Tetragonal Dy4NiAs from first principles

The starting structure is that of Zr4CoP (P4/mcc), with Zr replaced by Dy, Co replaced by Ni, and P replaced by As.

Method
VASP relaxed the atoms and the lattice in PBE, with PBE PAW potentials (Ni_pv, As, Dy_3), a 520 eV cutoff, Gaussian smearing of 0.1 eV and 4×4×4 k-points along the computed cell's own vectors. The spins are collinear and spin–orbit coupling is left out, so no moment has an orbital part. An atom's moment is the part within a sphere round it, so the atoms' moments needn't add up to the cell's.

Computing times, on virtual CPUs of a shared server
Method | k-points | Work | Runs | Total CPU time
PBE (VASP) | 4×4×4 | 1 cell of 12 atoms, relaxed | 8 | 8 h
A total includes any relaxation, mostly from another method's geometry, and further runs for band edges, spin states, other properties or references, whose cells and meshes can differ.

The 4f electrons of Dy are frozen in the core, as in Dy³⁺, so no computed moment includes theirs. By Hund's rules the free ion has 10 μB, from spin and orbit together, and a crystal's field can lower that. The PBE formation energy is against the pure elements, each relaxed by the same method, and has no fitted corrections. In a test on known compounds, such values lay typically 0.05 eV per atom from measured enthalpies, and over 0.18 in one case of ten. It doesn't show whether the crystal is stable against other compounds.

Results
Property | Method and value
Net spin moment of the 12-atom cell, without the 4f electrons of Dy | PBE gives 0.01 μB
Formation energy | PBE gives −0.546 eV/atom
Volume | PBE gives 24.84 Å³ per atom

In PBE the state given has no atom with a moment of 0.1 μB or more, and no gap or one of under 0.1 eV. Its spins started with sizes of 1.5 μB on Ni. The crystal was first relaxed from a start with parallel spins, and two other patterns of signs were then tried at that geometry. Both ended with much the same moments as the first. An order that wasn't tried may lie lower. The relaxation kept the symmetry of the atoms and their starting spins. Any distortions of under 0.02 Å were then averaged out.

Structure
The crystal is tetragonal, P4/mcc (No. 124), with a = 6.832 Å, c = 6.387 Å. These and the sites are of the conventional cell, and the computed one has 12 atoms.

Element | Site | Position | Spin moment in PBE, without the 4f electrons of Dy (μB)
Ni | 2a | 0, 0, 1/4 | 0.00
As | 2c | 1/2, 1/2, 1/4 | 0.00
Dy | 8m | 0.1718, 0.3148, 0 | 0.00